Orthorhombic Ca4PbGeO8 from first principles

This crystal was derived from Ca2GeO4 (I4/mmm) by replacing 50% of the Ge by Pb in an ordered pattern.

How was it computed?
The geometry is from HSE06 (VASP, 520 eV cutoff) under symmetry constraints. Values from r2SCAN (VASP) and the machine-learned potential SevenNet-l3i5 follow a separate relaxation.

Computing times, on virtual CPUs of a shared AMD EPYC server
Method | k-points | One run
HSE06 (VASP) | 3×3×3 | not given
r2SCAN (VASP) | 5×5×5 | not given
r2SCAN+rVV10 (VASP) | 5×5×5 | not given
TASK (GPAW) | 5×5×5 | 11 min on 4 CPUs
B1WC (VASP) | 3×3×3 | not given
SevenNet-l3i5 | n/a | under 1 s on 1 CPU
One run is the wall time to compute the 14-atom cell from scratch, at fixed geometry with those k-points, plus any analysis of its bands, orbitals and charges, which differs between methods. Semilocal runs correct the energies, forces and stresses of HSE06 (VASP) for a coarse k-mesh, and a single run's time leaves them out.

A machine-learned potential finds that this structure, once disturbed, distorts and gains at least 93 meV per atom. Spin-orbit coupling is left out of the properties listed below, though the crystal holds Pb. The HSE06 k-mesh is coarse, which can put its gap about 0.05 eV off.

Where are the atoms?
{"space_group": "Cmmm (No. 65)", "abc_angstrom": [5.609, 11.863, 5.569], "angles": [90, 90, 90], "sites": [["O", "8o", 0.2661, 0, 0.2637], ["O", "4j", 0, 0.3384, 0.5], ["O", "4i", 0, 0.1749, 0], ["Ca", "4j", 0, 0.1506, 0.5], ["Ca", "4i", 0, 0.3585, 0], ["Pb", "2a", 0, 0, 0], ["Ge", "2c", 0, 0.5, 0.5]]}

Ge has 6 O at 1.86 to 1.92 Å; Pb has 6 O at 2.07 to 2.09 Å.

What does the calculation predict?
Method | Band gap (eV) | Formation energy (eV/atom) | Volume per atom (Å³) | Harmonic-mean electron mass (m_e)
HSE06 | 3.51 | −2.239 | 13.23 | n/a
r2SCAN | 2.39 | −2.422 | 13.32 | 0.460
SevenNet-l3i5 | n/a | −2.162 | 13.81 | n/a

In HSE06 the gap is nearly direct in this ordered cell.

What is known of its stability?
At 0 K, SevenNet-l3i5 finds it unstable, with imaginary vibration at the zone centre (down to 197i cm⁻¹).